Relaxed structures from a DFT study of N on O's site in Ga2O3 (R-3c)

They can include metastable forms and reference structures, such as a clean host or a free molecule. Learned potentials proposed many of the starting structures, and made any amorphous part.

A periodic cell (Ga32NO47, charge +1), relaxed in r2SCAN:
80
Lattice="-4.9855 -8.6352 0 -9.971 0 0 -4.9855 -2.8784 -8.9624" pbc="T T T"
Ga -14.953 -8.63 -8.677
Ga -9.985 -8.599 -8.705
Ga -12.368 -4.264 -8.669
Ga -7.473 -4.326 -8.704
O -11.595 -2.683 -7.953
O -13.975 -10.054 -7.861
O -9.013 -10.026 -7.897
O -11.715 -8.751 -7.853
O -16.685 -8.737 -7.882
O -14.206 -6.965 -7.861
O -9.185 -7.05 -7.875
O -11.471 -5.746 -7.853
O -6.401 -5.698 -7.852
O -9.19 -4.454 -7.873
O -6.778 -2.732 -7.885
O -13.774 -4.033 -7.189
Ga -12.462 -7.18 -7.024
Ga -7.454 -7.191 -7.032
Ga -9.939 -2.893 -7.032
Ga -5.14 -2.671 -7.038
Ga -17.427 -10.112 -6.515
Ga -9.957 -5.783 -6.452
Ga -12.533 -10.044 -6.433
Ga -14.965 -5.749 -6.345
N -13.382 -3.141 -5.921
O -15.714 -10.219 -5.623
O -10.779 -10.2 -5.604
O -8.226 -8.557 -5.64
O -13.252 -8.511 -5.613
O -15.943 -7.211 -5.607
O -10.944 -7.219 -5.624
O -13.224 -5.968 -5.577
O -8.229 -5.92 -5.625
O -10.681 -4.22 -5.621
O -5.824 -4.183 -5.615
O -8.466 -2.879 -5.613
Ga -14.974 -8.659 -4.779
Ga -9.957 -8.647 -4.806
Ga -12.419 -4.396 -4.8
Ga -7.531 -4.342 -4.772
Ga -12.473 -7.234 -4.194
Ga -7.475 -7.224 -4.208
Ga -5.05 -2.956 -4.218
Ga -9.981 -2.883 -4.215
O -4.224 -1.383 -3.466
O -11.484 -8.654 -3.371
O -6.5 -8.66 -3.369
O -14.208 -7.354 -3.356
O -9.208 -7.359 -3.39
O -11.713 -5.65 -3.389
O -6.747 -5.644 -3.368
O -9.01 -4.318 -3.352
O -4.028 -4.347 -3.395
O -11.723 -3.019 -3.4
O -9.224 -1.329 -3.354
O -6.765 -3.024 -3.346
Ga -9.976 -5.791 -2.569
Ga -5.01 -5.78 -2.557
Ga -2.516 -1.455 -2.585
Ga -7.489 -1.439 -2.541
Ga -14.96 -8.636 -1.954
Ga -9.975 -8.645 -1.977
Ga -12.499 -4.336 -2.003
Ga -7.487 -4.304 -1.943
O -8.233 -8.783 -1.171
O -10.717 -7.067 -1.171
O -13.459 -5.759 -1.161
O -10.769 -4.499 -1.164
O -3.225 -2.754 -1.15
O -5.952 -1.458 -1.162
O -13.232 -8.782 -1.086
O -5.762 -7.071 -1.136
O -8.475 -5.736 -1.123
O -5.747 -4.438 -1.136
O -10.905 -1.443 -1.079
O -8.258 -2.714 -1.041
Ga -12.453 -7.171 -0.354
Ga -10.03 -2.986 -0.409
Ga -7.498 -7.19 -0.331
Ga -4.965 -2.877 -0.319

A periodic cell (Ga76NO113, charge -1), relaxed in r2SCAN:
190
Lattice="7.4783 10.0743 4.4812 12.4638 -1.4392 -4.4812 -4.9855 11.5135 -4.4812" pbc="T T T"
O 8.221 8.471 -7.882
O 8.451 11.54 -7.886
O 5.767 10.208 -7.839
Ga 7.538 10.073 -6.981
Ga 7.47 7.2 -6.431
Ga 4.985 11.514 -6.431
Ga 9.941 11.482 -6.359
O 9.215 4.431 -5.599
O 6.493 5.746 -5.603
O 11.488 5.753 -5.608
O 9.209 7.03 -5.609
O 4.219 7.058 -5.597
O 6.67 8.722 -5.612
O 1.733 8.762 -5.604
O 11.734 8.759 -5.602
O 3.993 10.075 -5.603
N 8.944 10.074 -5.602
O 1.732 11.386 -5.603
O 6.672 11.428 -5.592
O 11.735 11.39 -5.603
O 4.217 13.091 -5.608
O 9.209 13.119 -5.596
O 6.492 14.404 -5.602
O 11.488 14.397 -5.597
O 9.216 15.718 -5.606
Ga 7.479 4.314 -4.777
Ga 12.461 4.319 -4.777
Ga -0.003 8.639 -4.777
Ga 4.983 8.636 -4.772
Ga 9.942 8.667 -4.844
Ga 2.49 12.955 -4.779
Ga 7.471 12.952 -4.772
Ga 12.468 12.955 -4.777
Ga 9.977 17.276 -4.778
Ga 12.458 1.445 -4.193
Ga 4.986 5.756 -4.188
Ga 9.968 5.768 -4.19
Ga -2.497 10.077 -4.184
Ga 2.494 10.076 -4.189
Ga 7.538 10.077 -4.222
Ga 12.457 10.074 -4.188
Ga 4.983 14.394 -4.191
Ga 9.965 14.396 -4.189
Ga 12.479 18.717 -4.176
O 8.459 -0.005 -3.361
O 10.717 1.323 -3.376
O 8.229 3.004 -3.36
O 13.216 3.018 -3.365
O 5.961 4.314 -3.361
O 10.948 4.325 -3.362
O 3.248 5.628 -3.358
O 8.231 5.619 -3.36
O 13.219 5.634 -3.364
O 0.761 7.325 -3.362
O 10.731 7.332 -3.378
O -1.511 8.631 -3.364
O 3.474 8.637 -3.36
O 13.451 8.636 -3.359
O 0.761 9.945 -3.366
O 5.769 9.94 -3.364
O -1.721 11.638 -3.388
O 3.255 11.643 -3.366
O 13.224 11.642 -3.357
O 0.987 12.952 -3.364
O 10.952 12.957 -3.362
O 3.247 14.266 -3.362
O 8.233 14.28 -3.357
O 13.222 14.26 -3.361
O 15.711 15.945 -3.364
O 5.741 15.964 -3.361
O 10.724 15.962 -3.36
O 8.459 17.276 -3.361
O 13.435 17.253 -3.375
O 10.732 18.582 -3.361
O 5.733 7.313 -3.346
O 8.451 8.61 -3.318
O 10.744 9.952 -3.335
O 8.22 11.679 -3.323
O 5.956 12.97 -3.348
O -1.734 14.258 -3.345
Ga 4.982 2.878 -2.529
Ga 9.969 2.883 -2.538
Ga 14.953 2.869 -2.533
Ga -2.498 7.193 -2.535
Ga 2.497 7.197 -2.531
Ga 7.475 7.19 -2.529
Ga 12.456 7.202 -2.542
Ga -0.006 11.515 -2.535
Ga 5 11.505 -2.549
Ga 9.967 11.513 -2.54
Ga 14.956 11.51 -2.534
Ga 2.493 15.83 -2.535
Ga 7.478 15.836 -2.534
Ga 12.461 15.828 -2.534
Ga 9.97 20.147 -2.534
Ga 9.963 8.634 -1.97
Ga 4.981 0.002 -1.944
Ga 2.493 4.319 -1.946
Ga 7.475 4.316 -1.949
Ga 12.464 4.322 -1.948
Ga 0.005 8.633 -1.947
Ga 4.995 8.636 -1.949
Ga 14.958 8.634 -1.946
Ga 2.498 12.948 -1.95
Ga 17.448 12.947 -1.946
Ga 7.48 12.956 -1.942
Ga 12.462 12.95 -1.949
Ga -0.003 17.271 -1.943
Ga 4.986 17.267 -1.949
Ga 9.97 17.269 -1.947
O 4.224 1.572 -1.121
O 1.517 2.884 -1.132
O 6.493 2.882 -1.118
O -0.756 4.19 -1.126
O 4.227 4.191 -1.117
O 9.211 4.191 -1.121
O 1.736 5.887 -1.12
O 6.72 5.881 -1.116
O 11.706 5.887 -1.121
O 16.695 5.889 -1.121
O 4.006 7.197 -1.116
O 8.995 7.191 -1.109
O 13.977 7.199 -1.121
O 1.743 8.504 -1.119
O 6.716 8.501 -1.103
O 11.703 8.503 -1.119
O 16.694 8.506 -1.118
O 4.232 10.201 -1.124
O 9.217 10.204 -1.113
O 14.199 10.2 -1.118
O 1.524 11.512 -1.121
O 6.495 11.515 -1.112
O 11.487 11.519 -1.112
O 16.467 11.507 -1.121
O 4.232 12.822 -1.122
O 9.218 12.83 -1.11
O 14.2 12.819 -1.119
O 1.744 14.521 -1.121
O 6.722 14.524 -1.116
O 11.705 14.518 -1.12
O 4.008 15.827 -1.122
O 8.991 15.834 -1.117
O 1.738 17.138 -1.125
O 6.722 17.14 -1.121
O 4.233 18.832 -1.133
O 6.5 20.144 -1.13
Ga 2.484 1.442 -0.273
Ga 4.984 5.755 -0.292
Ga 9.972 5.758 -0.294
Ga 2.496 10.074 -0.295
Ga 7.48 10.073 -0.297
Ga 12.46 10.073 -0.297
Ga 17.458 10.07 -0.29
Ga 4.985 14.389 -0.296
Ga 9.971 14.394 -0.292
Ga 2.497 18.706 -0.3
Ga 4.975 2.875 0.304
Ga 2.493 7.194 0.297
Ga 7.479 7.194 0.296
Ga 12.464 7.198 0.29
Ga 4.987 11.514 0.29
Ga 9.973 11.515 0.292
Ga 14.958 11.509 0.296
Ga 2.494 15.827 0.295
Ga 7.478 15.834 0.296
O 5.741 4.445 1.123
O 3.471 5.754 1.122
O 8.456 5.754 1.122
O 5.742 7.063 1.123
O 10.731 7.066 1.12
O 3.252 8.763 1.122
O 8.235 8.763 1.121
O 13.221 8.765 1.119
O 5.964 10.075 1.119
O 10.953 10.075 1.12
O 3.254 11.383 1.122
O 8.237 11.386 1.118
O 13.221 11.385 1.122
O 5.743 13.084 1.119
O 10.729 13.084 1.122
O 3.473 14.386 1.119
O 8.457 14.396 1.12
O 5.741 15.701 1.119
Ga 4.99 8.636 1.949
Ga 9.97 8.636 1.946
Ga 7.481 12.951 1.944
Ga 7.48 10.075 2.534
O 6.715 11.645 3.343
O 6.497 8.633 3.352
O 9.216 9.945 3.351

A periodic cell (Ga76NO113, charge +1), relaxed in r2SCAN:
190
Lattice="7.4783 10.0743 4.4812 12.4638 -1.4392 -4.4812 -4.9855 11.5135 -4.4812" pbc="T T T"
O 8.171 8.431 -7.918
O 8.447 11.59 -7.932
O 5.787 10.206 -7.837
Ga 7.584 10.085 -7.09
Ga 7.486 7.194 -6.436
Ga 5.036 11.493 -6.428
Ga 10.049 11.743 -6.308
N 9.476 9.951 -6.22
O 9.219 4.436 -5.59
O 11.49 5.746 -5.594
O 6.503 5.759 -5.595
O 9.227 7.044 -5.61
O 4.235 7.067 -5.598
O 1.74 8.771 -5.587
O 6.792 8.8 -5.59
O 4.029 10.077 -5.596
O 6.835 11.347 -5.601
O 1.737 11.375 -5.59
O 11.777 11.414 -5.579
O 4.252 13.057 -5.588
O 9.183 13.179 -5.572
O 6.496 14.395 -5.593
O 11.479 14.389 -5.599
O 9.214 15.728 -5.595
O 11.843 8.708 -5.514
Ga 7.485 4.318 -4.769
Ga 12.471 4.327 -4.769
Ga 0.003 8.63 -4.763
Ga 4.991 8.627 -4.793
Ga 10.037 8.624 -4.841
Ga 2.501 12.933 -4.771
Ga 9.98 17.285 -4.767
Ga 7.461 12.966 -4.749
Ga 12.501 12.98 -4.742
Ga 12.423 1.483 -4.211
Ga 4.999 5.759 -4.184
Ga 9.976 5.756 -4.181
Ga -2.548 9.946 -4.228
Ga 2.49 10.068 -4.173
Ga 4.98 14.39 -4.182
Ga 9.974 14.418 -4.162
Ga 12.473 18.716 -4.177
Ga 7.365 10.07 -4.103
Ga 12.504 10.075 -4.116
O 8.471 -0.006 -3.35
O 13.22 3.027 -3.362
O 3.263 5.624 -3.359
O 8.238 5.63 -3.36
O 13.225 5.637 -3.355
O 0.771 7.322 -3.357
O 5.756 7.342 -3.374
O 10.73 7.335 -3.363
O -1.507 8.586 -3.36
O 3.475 8.629 -3.36
O 8.48 8.678 -3.441
O 10.734 9.96 -3.386
O 8.271 11.604 -3.418
O 5.972 12.939 -3.358
O 10.955 12.957 -3.361
O 3.236 14.248 -3.363
O 15.714 15.938 -3.361
O 5.744 15.957 -3.362
O 8.462 17.272 -3.351
O 13.427 17.262 -3.352
O 10.725 1.309 -3.343
O 8.23 3.006 -3.339
O 5.968 4.32 -3.347
O 10.951 4.318 -3.349
O 13.476 8.635 -3.316
O 0.741 9.95 -3.348
O 5.681 9.954 -3.341
O 3.237 11.639 -3.348
O 13.238 11.651 -3.325
O 0.94 12.904 -3.333
O -1.753 14.236 -3.331
O 8.233 14.254 -3.342
O 13.231 14.261 -3.348
O 10.731 15.969 -3.349
O 10.734 18.587 -3.349
O -1.992 11.327 -2.964
Ga 7.497 7.209 -2.556
Ga 4.984 2.886 -2.519
Ga 9.968 2.879 -2.525
Ga 14.946 2.941 -2.539
Ga -2.495 7.17 -2.525
Ga 2.509 7.192 -2.531
Ga 12.469 7.199 -2.524
Ga 4.961 11.53 -2.502
Ga 9.985 11.516 -2.526
Ga 14.973 11.511 -2.505
Ga 2.494 15.829 -2.537
Ga 7.482 15.834 -2.529
Ga 12.465 15.828 -2.528
Ga 9.975 20.155 -2.527
Ga 0.034 11.468 -2.405
Ga 2.502 4.339 -1.963
Ga 9.989 8.645 -1.973
Ga 4.991 17.253 -1.958
Ga 4.975 -0.004 -1.918
Ga 7.471 4.31 -1.938
Ga 12.458 4.328 -1.939
Ga 0.029 8.595 -1.941
Ga 4.978 8.626 -1.935
Ga 14.965 8.637 -1.918
Ga 17.447 12.948 -1.939
Ga 2.494 12.955 -1.935
Ga 7.48 12.96 -1.932
Ga 12.476 12.95 -1.923
Ga -0.002 17.267 -1.945
Ga 9.972 17.277 -1.938
O 1.492 2.931 -1.162
O 4.209 18.814 -1.153
O 6.482 2.853 -1.104
O -0.761 4.2 -1.119
O 4.222 4.161 -1.104
O 9.209 4.181 -1.113
O 1.742 5.892 -1.12
O 6.726 5.885 -1.126
O 11.704 5.894 -1.117
O 16.698 5.882 -1.116
O 4.02 7.179 -1.119
O 8.992 7.209 -1.147
O 13.976 7.202 -1.099
O 1.767 8.5 -1.114
O 6.736 8.51 -1.146
O 11.71 8.514 -1.116
O 16.701 8.5 -1.106
O 4.238 10.201 -1.103
O 9.222 10.2 -1.131
O 14.207 10.207 -1.087
O 1.549 11.522 -1.072
O 6.512 11.511 -1.13
O 11.489 11.509 -1.108
O 16.474 11.514 -1.101
O 4.234 12.822 -1.112
O 9.219 12.817 -1.127
O 14.206 12.821 -1.094
O 1.755 14.524 -1.111
O 6.723 14.524 -1.119
O 11.712 14.52 -1.115
O 4.01 15.822 -1.126
O 8.997 15.834 -1.119
O 1.729 17.123 -1.126
O 6.726 17.14 -1.12
O 6.476 20.157 -1.068
O 4.172 1.514 -1.025
Ga 2.383 1.499 -0.339
Ga 4.998 5.737 -0.295
Ga 9.966 5.762 -0.304
Ga 2.511 10.064 -0.265
Ga 7.487 10.072 -0.296
Ga 12.468 10.07 -0.272
Ga 17.454 10.068 -0.289
Ga 4.992 14.392 -0.287
Ga 9.973 14.393 -0.3
Ga 2.456 18.683 -0.313
Ga 4.984 2.845 0.317
Ga 2.496 7.201 0.294
Ga 7.479 7.192 0.282
Ga 12.467 7.195 0.304
Ga 4.989 11.51 0.312
Ga 9.978 11.511 0.297
Ga 14.958 11.509 0.322
Ga 2.51 15.819 0.304
Ga 7.481 15.834 0.294
O 5.736 4.427 1.123
O 3.483 5.762 1.114
O 8.459 5.751 1.106
O 5.748 7.056 1.116
O 10.728 7.067 1.121
O 3.259 8.757 1.132
O 8.236 8.764 1.114
O 13.21 8.764 1.147
O 5.974 10.066 1.111
O 10.949 10.074 1.14
O 3.264 11.382 1.149
O 8.244 11.381 1.121
O 5.746 13.081 1.117
O 10.735 13.074 1.127
O 3.482 14.383 1.132
O 8.465 14.395 1.103
O 5.748 15.689 1.122
O 13.21 11.383 1.159
Ga 4.993 8.627 1.948
Ga 9.966 8.632 1.935
Ga 7.478 12.959 1.926
Ga 7.47 10.073 2.53
O 6.488 8.629 3.345
O 6.71 11.65 3.335
O 9.21 9.936 3.394

A periodic cell (Ga76NO113, charge +3), relaxed in r2SCAN:
190
Lattice="7.4783 10.0743 4.4812 12.4638 -1.4392 -4.4812 -4.9855 11.5135 -4.4812" pbc="T T T"
O 8.281 8.477 -7.858
O 5.703 10.197 -7.898
O 8.493 11.601 -7.856
Ga 7.504 10.098 -7.598
Ga 10.093 11.698 -6.58
Ga 7.483 7.182 -6.482
Ga 4.894 11.494 -6.498
O 6.596 8.837 -5.659
O 9.2 4.468 -5.605
O 6.503 5.796 -5.6
O 11.454 5.776 -5.588
O 4.233 7.084 -5.599
O 9.184 7.126 -5.6
O 1.728 8.762 -5.6
O 11.676 8.758 -5.598
O 3.979 10.073 -5.602
N 7.422 10.071 -5.601
O 1.727 11.385 -5.606
O 11.676 11.395 -5.604
O 9.185 13.02 -5.602
O 4.232 13.054 -5.602
O 6.501 14.343 -5.599
O 11.458 14.381 -5.614
O 9.2 15.677 -5.595
O 6.594 11.309 -5.538
Ga 7.459 4.322 -4.778
Ga 12.464 4.342 -4.782
Ga -0.001 8.622 -4.788
Ga 2.49 12.945 -4.775
Ga 12.463 12.967 -4.765
Ga 9.956 17.258 -4.777
Ga 4.892 8.649 -4.707
Ga 7.486 12.963 -4.717
Ga 10.096 8.447 -4.622
Ga 12.433 1.511 -4.226
Ga 9.961 5.679 -4.17
Ga 4.982 5.77 -4.184
Ga -2.447 10.058 -4.221
Ga 2.455 10.09 -4.188
Ga 12.457 10.082 -4.183
Ga 4.982 14.376 -4.18
Ga 9.978 14.4 -4.175
Ga 12.421 18.676 -4.22
Ga 7.503 10.051 -3.603
O 8.435 -0.021 -3.386
O 10.723 1.284 -3.364
O 8.23 2.997 -3.364
O 13.219 3.02 -3.362
O 5.97 4.33 -3.368
O 10.953 4.277 -3.354
O 3.246 5.643 -3.363
O 8.234 5.608 -3.357
O 13.217 5.615 -3.357
O 0.746 7.332 -3.36
O 5.739 7.347 -3.357
O -1.515 8.63 -3.362
O 13.414 8.633 -3.358
O 10.664 9.932 -3.429
O 0.724 9.953 -3.363
O 3.222 11.644 -3.352
O 13.199 11.647 -3.363
O 5.979 12.935 -3.352
O 0.955 12.958 -3.362
O 10.954 12.962 -3.36
O 3.242 14.25 -3.363
O -1.734 14.341 -3.428
O 13.22 14.272 -3.361
O 5.742 15.942 -3.357
O 10.735 15.966 -3.363
O 15.717 15.971 -3.371
O 8.461 17.261 -3.36
O 13.457 17.285 -3.367
O 10.713 18.575 -3.365
O 10.728 7.242 -3.291
O 8.496 8.548 -3.347
O 3.449 8.661 -3.339
O 5.701 9.953 -3.305
O -1.801 11.657 -3.292
O 8.284 11.671 -3.343
O 8.242 14.251 -3.349
Ga 4.985 2.892 -2.555
Ga 9.958 2.849 -2.529
Ga 14.948 2.951 -2.549
Ga 7.451 7.123 -2.496
Ga -2.49 7.19 -2.546
Ga 2.478 7.201 -2.534
Ga 12.491 7.169 -2.506
Ga -0.006 11.515 -2.534
Ga 10.023 11.533 -2.501
Ga 14.942 11.518 -2.54
Ga 4.936 11.55 -2.501
Ga 2.493 15.823 -2.539
Ga 7.477 15.833 -2.53
Ga 12.466 15.84 -2.534
Ga 9.94 20.131 -2.54
Ga 4.987 0.005 -1.958
Ga 2.496 4.339 -1.957
Ga -0.002 8.63 -1.961
Ga 17.436 12.964 -1.954
Ga -0.006 17.264 -1.955
Ga 7.484 4.291 -1.942
Ga 12.443 4.3 -1.939
Ga 4.961 8.638 -1.892
Ga 14.945 8.64 -1.949
Ga 2.468 12.958 -1.942
Ga 7.48 12.981 -1.889
Ga 12.468 12.971 -1.941
Ga 4.982 17.258 -1.947
Ga 9.967 17.264 -1.945
Ga 9.972 8.596 -1.844
O 9.188 10.192 -1.153
O 4.231 1.567 -1.125
O 1.495 2.904 -1.146
O 6.495 2.866 -1.128
O -0.767 4.206 -1.128
O 4.235 4.195 -1.138
O 9.22 4.162 -1.118
O 1.73 5.897 -1.124
O 6.72 5.871 -1.115
O 11.708 5.866 -1.103
O 16.684 5.879 -1.127
O 3.994 7.198 -1.117
O 8.976 7.167 -1.093
O 13.972 7.193 -1.116
O 1.721 8.516 -1.121
O 6.733 8.521 -1.14
O 11.711 8.505 -1.118
O 16.685 8.497 -1.141
O 4.214 10.218 -1.1
O 14.193 10.208 -1.124
O 1.475 11.518 -1.118
O 6.51 11.506 -1.133
O 11.481 11.505 -1.13
O 16.457 11.527 -1.129
O 4.215 12.828 -1.114
O 9.224 12.82 -1.106
O 14.194 12.829 -1.123
O 1.724 14.522 -1.121
O 6.711 14.531 -1.11
O 11.714 14.536 -1.118
O 3.993 15.831 -1.117
O 8.987 15.829 -1.122
O 1.722 17.127 -1.128
O 6.715 17.139 -1.123
O 4.233 18.843 -1.135
O 6.491 20.161 -1.114
Ga 2.495 1.477 -0.393
Ga 17.421 10.082 -0.351
Ga 9.972 5.726 -0.28
Ga 4.977 5.759 -0.299
Ga 2.47 10.082 -0.288
Ga 7.469 10.077 -0.257
Ga 12.469 10.072 -0.29
Ga 4.973 14.399 -0.29
Ga 9.977 14.405 -0.293
Ga 2.492 18.677 -0.347
Ga 5.015 2.9 0.267
Ga 2.48 7.21 0.288
Ga 7.479 7.183 0.314
Ga 12.462 7.179 0.308
Ga 4.965 11.518 0.308
Ga 9.973 11.526 0.306
Ga 14.941 11.517 0.289
Ga 2.49 15.828 0.294
Ga 7.475 15.836 0.296
O 5.743 4.458 1.116
O 8.459 5.747 1.127
O 3.478 5.786 1.113
O 5.742 7.078 1.117
O 10.726 7.058 1.119
O 3.23 8.773 1.116
O 8.234 8.766 1.121
O 13.197 8.761 1.121
O 5.958 10.076 1.121
O 10.931 10.074 1.119
O 3.227 11.389 1.12
O 8.234 11.386 1.121
O 13.205 11.386 1.113
O 5.737 13.077 1.122
O 10.728 13.09 1.118
O 3.466 14.394 1.122
O 8.459 14.401 1.111
O 5.738 15.699 1.123
Ga 4.966 8.635 1.933
Ga 9.971 8.623 1.935
Ga 7.476 12.969 1.926
Ga 7.469 10.074 2.503
O 6.511 8.642 3.375
O 9.187 9.958 3.395
O 6.729 11.632 3.38

A periodic cell (Ga76NO113, atomic moments summing to 0.7 μB), relaxed in r2SCAN:
190
Lattice="7.4783 10.0743 4.4812 12.4638 -1.4392 -4.4812 -4.9855 11.5135 -4.4812" pbc="T T T"
O 8.45 11.531 -7.87
O 8.248 8.539 -7.802
O 5.73 10.211 -7.845
Ga 7.453 10.123 -7.011
Ga 7.479 7.206 -6.416
Ga 4.96 11.519 -6.429
Ga 10 11.528 -6.443
O 9.213 4.445 -5.602
O 6.497 5.758 -5.601
O 11.484 5.757 -5.602
O 4.221 7.058 -5.602
O 9.216 7.057 -5.592
O 1.733 8.76 -5.604
O 6.687 8.757 -5.602
O 11.739 8.756 -5.597
O 3.993 10.072 -5.602
N 9.038 10.076 -5.602
O 1.733 11.384 -5.602
O 6.687 11.391 -5.602
O 11.74 11.393 -5.608
O 4.22 13.088 -5.602
O 9.217 13.093 -5.611
O 6.497 14.39 -5.603
O 11.486 14.394 -5.602
O 9.214 15.704 -5.602
Ga 7.476 4.316 -4.776
Ga 12.462 4.319 -4.778
Ga -0.002 8.636 -4.778
Ga 4.962 8.627 -4.773
Ga 9.999 8.623 -4.762
Ga 7.479 12.944 -4.789
Ga 2.488 12.954 -4.775
Ga 12.474 12.958 -4.777
Ga 9.974 17.27 -4.778
Ga 12.455 1.448 -4.199
Ga 4.984 5.753 -4.187
Ga 9.967 5.752 -4.184
Ga 7.453 10.027 -4.193
Ga -2.488 10.082 -4.186
Ga 2.489 10.075 -4.188
Ga 12.473 10.078 -4.19
Ga 4.986 14.388 -4.187
Ga 9.973 14.389 -4.19
Ga 12.464 18.711 -4.186
O 8.452 -0.001 -3.363
O 10.72 1.314 -3.366
O 8.232 3.007 -3.361
O 13.217 3.013 -3.365
O 5.963 4.315 -3.361
O 10.95 4.318 -3.361
O 3.247 5.626 -3.362
O 8.232 5.621 -3.357
O 13.219 5.63 -3.36
O 0.757 7.324 -3.362
O 5.736 7.319 -3.356
O 10.728 7.323 -3.358
O -1.512 8.639 -3.36
O 3.468 8.633 -3.36
O 13.449 8.636 -3.358
O 0.759 9.943 -3.364
O 5.731 9.937 -3.358
O -1.717 11.647 -3.383
O 3.249 11.643 -3.363
O 8.248 11.611 -3.402
O 13.225 11.646 -3.359
O 5.971 12.946 -3.363
O 10.954 12.95 -3.365
O 0.984 12.954 -3.363
O -1.737 14.267 -3.363
O 3.252 14.264 -3.359
O 8.234 14.252 -3.364
O 13.224 14.266 -3.36
O 5.742 15.957 -3.36
O 10.728 15.959 -3.364
O 15.713 15.974 -3.358
O 8.458 17.265 -3.362
O 13.449 17.276 -3.359
O 10.727 18.579 -3.362
O 8.45 8.618 -3.333
O 10.747 9.943 -3.339
Ga 4.982 2.879 -2.535
Ga 9.969 2.881 -2.535
Ga 14.954 2.885 -2.538
Ga -2.491 7.199 -2.532
Ga 2.493 7.192 -2.532
Ga 7.472 7.185 -2.523
Ga 12.466 7.199 -2.531
Ga 0.009 11.51 -2.534
Ga 4.983 11.51 -2.537
Ga 9.976 11.508 -2.538
Ga 14.958 11.514 -2.535
Ga 2.496 15.831 -2.53
Ga 7.478 15.825 -2.535
Ga 12.464 15.832 -2.535
Ga 9.964 20.145 -2.537
Ga 7.476 12.951 -1.954
Ga 9.967 17.266 -1.95
Ga 4.984 0.001 -1.946
Ga 2.494 4.319 -1.949
Ga 7.477 4.314 -1.946
Ga 12.461 4.318 -1.947
Ga 0.008 8.631 -1.948
Ga 4.984 8.63 -1.942
Ga 9.966 8.632 -1.936
Ga 14.956 8.636 -1.946
Ga 2.497 12.955 -1.947
Ga 12.464 12.951 -1.948
Ga 17.447 12.954 -1.949
Ga 0.003 17.27 -1.942
Ga 4.987 17.271 -1.943
O 4.227 1.572 -1.124
O 1.511 2.883 -1.131
O 6.495 2.879 -1.119
O -0.758 4.191 -1.126
O 4.228 4.188 -1.119
O 9.214 4.187 -1.119
O 1.735 5.885 -1.12
O 6.721 5.88 -1.114
O 11.707 5.885 -1.118
O 16.697 5.888 -1.118
O 4.005 7.192 -1.117
O 8.991 7.19 -1.109
O 13.977 7.196 -1.118
O 1.742 8.502 -1.119
O 6.717 8.5 -1.11
O 11.707 8.501 -1.115
O 16.693 8.505 -1.122
O 4.231 10.202 -1.119
O 9.215 10.204 -1.118
O 14.2 10.203 -1.12
O 1.526 11.514 -1.121
O 6.503 11.51 -1.129
O 11.484 11.515 -1.118
O 16.467 11.515 -1.122
O 4.234 12.823 -1.123
O 9.211 12.818 -1.132
O 14.2 12.823 -1.12
O 1.746 14.525 -1.119
O 6.722 14.519 -1.124
O 11.706 14.518 -1.122
O 4.008 15.835 -1.116
O 8.989 15.827 -1.124
O 1.74 17.144 -1.116
O 6.723 17.14 -1.12
O 4.227 18.843 -1.11
O 6.497 20.147 -1.124
Ga 2.486 1.444 -0.304
Ga 4.984 5.754 -0.291
Ga 9.972 5.753 -0.289
Ga 2.496 10.072 -0.293
Ga 7.479 10.071 -0.296
Ga 12.464 10.073 -0.295
Ga 17.447 10.076 -0.299
Ga 4.988 14.393 -0.297
Ga 9.968 14.388 -0.298
Ga 2.493 18.712 -0.288
Ga 4.986 2.879 0.295
Ga 2.491 7.196 0.297
Ga 7.478 7.193 0.301
Ga 12.463 7.193 0.298
Ga 4.985 11.514 0.292
Ga 9.972 11.512 0.292
Ga 14.953 11.513 0.294
Ga 2.499 15.838 0.298
Ga 7.477 15.832 0.294
O 5.743 4.446 1.124
O 3.474 5.759 1.122
O 8.46 5.756 1.127
O 5.743 7.066 1.126
O 10.727 7.065 1.126
O 3.251 8.764 1.122
O 8.234 8.764 1.122
O 13.217 8.764 1.12
O 5.967 10.075 1.119
O 10.95 10.074 1.12
O 3.252 11.385 1.121
O 8.235 11.384 1.116
O 13.218 11.384 1.121
O 5.742 13.083 1.115
O 10.725 13.083 1.116
O 3.475 14.394 1.12
O 8.458 14.391 1.114
O 5.741 15.704 1.12
Ga 4.988 8.637 1.947
Ga 9.969 8.637 1.947
Ga 7.478 12.952 1.939
Ga 7.479 10.077 2.532
O 6.504 8.639 3.369
O 9.214 9.945 3.358
O 6.716 11.645 3.35
